Relaxed structures: AgGaO2

In AgGaO2, one Ag atom in 7 was replaced by Au or Pb. All runs used one cell of 28 atoms, in which the atoms and the lattice relaxed.

Au substituting for Ag in AgGaO2 (R-3m), 1 in 7, relaxed in r2SCAN:
{"group": "R-3", "cell": {"a": 7.9, "c": 18.622}, "sites": [["Ag", "18f", 0.0477, 0.2371, 0.6672], ["Au", "3a", 0, 0, 0], ["Ga", "3b", 0, 0, 0.5], ["Ga", "18f", 0.0475, 0.2399, 0.1663], ["O", "6c", 0, 0, 0.1097], ["O", "18f", 0.0464, 0.235, 0.7807], ["O", "18f", 0.0483, 0.2379, 0.5539]]}

Au substituting for Ag in AgGaO2 (R-3m), 1 in 7, relaxed in PBEsol:
{"group": "R-3", "cell": {"a": 7.901, "c": 18.522}, "sites": [["Ag", "18f", 0.0481, 0.8106, 0.6671], ["Au", "3a", 0, 0, 0], ["Ga", "3b", 0, 0, 0.5], ["Ga", "18f", 0.0475, 0.8077, 0.1664], ["O", "6c", 0, 0, 0.1096], ["O", "18f", 0.0465, 0.8112, 0.7801], ["O", "18f", 0.0483, 0.8103, 0.5544]]}

Pb substituting for Ag in AgGaO2 (R-3m), 1 in 7, spin-polarized, relaxed in r2SCAN:
{"group": "R-3", "cell": {"a": 7.908, "c": 18.993}, "sites": [["Ag", "18f", 0.0465, 0.2365, 0.6657], ["Ga", "3b", 0, 0, 0.5], ["Ga", "18f", 0.0481, 0.2384, 0.1702], ["O", "6c", 0, 0, 0.1223], ["O", "18f", 0.0474, 0.2379, 0.5533], ["O", "18f", 0.0494, 0.2443, 0.7779], ["Pb", "3a", 0, 0, 0]]}

Pb substituting for Ag in AgGaO2 (R-3m), 1 in 7, spin-polarized, relaxed in PBEsol:
{"group": "R-3", "cell": {"a": 7.91, "c": 18.893}, "sites": [["Ag", "18f", 0.0471, 0.8105, 0.6657], ["Ga", "3b", 0, 0, 0.5], ["Ga", "18f", 0.0481, 0.8097, 0.1707], ["O", "6c", 0, 0, 0.1225], ["O", "18f", 0.048, 0.8099, 0.5539], ["O", "18f", 0.0497, 0.8047, 0.7771], ["Pb", "3a", 0, 0, 0]]}
